Relaxed structures: In5Te3S2

In In5Te3S2, every In atom was replaced by Ga or Hg. Each began in the structure of In5Te3S2, and the atoms and the lattice relaxed within its symmetry.

Hg5Te3S2 (I4/mmm), held on the lattice of In5Te3S2, relaxed in PBEsol (VASP):
{"group": "I4/mmm", "cell": {"a": 4.23, "c": 29.684}, "sites": [["Hg", "2b", 0, 0, 0.5], ["Hg", "4e", 0, 0, 0.0976], ["Hg", "4e", 0, 0, 0.3155], ["S", "4e", 0, 0, 0.4078], ["Te", "2a", 0, 0, 0], ["Te", "4e", 0, 0, 0.1938]]}
